Relaxed structures: MgCdHfGeO6

In MgCdHfGeO6, every Hf atom was replaced by Si, W or Pb. Each began in the structure of MgCdHfGeO6, and the atoms and the lattice relaxed within its symmetry.

MgCdWGeO6 (R3), relaxed in PBEsol (VASP):
{"group": "R3", "cell": {"a": 5.385, "c": 14.719}, "sites": [["Cd", "3a", 0, 0, 0.7104], ["Ge", "3a", 0, 0, 0.4842], ["Mg", "3a", 0, 0, 0.2012], ["O", "9b", 0.0186, 0.6323, 0.6061], ["O", "9b", 0.0353, 0.2968, 0.0973], ["W", "3a", 0, 0, 0.9969]]}

MgCdPbGeO6 (R3), relaxed in PBEsol (VASP):
{"group": "R3", "cell": {"a": 5.323, "c": 14.191}, "sites": [["Cd", "3a", 0, 0, 0.2743], ["Ge", "3a", 0, 0, 0.4972], ["Mg", "3a", 0, 0, 0.7987], ["O", "9b", 0.0017, 0.7124, 0.4101], ["O", "9b", 0.0617, 0.3368, 0.5622], ["Pb", "3a", 0, 0, 0.0101]]}
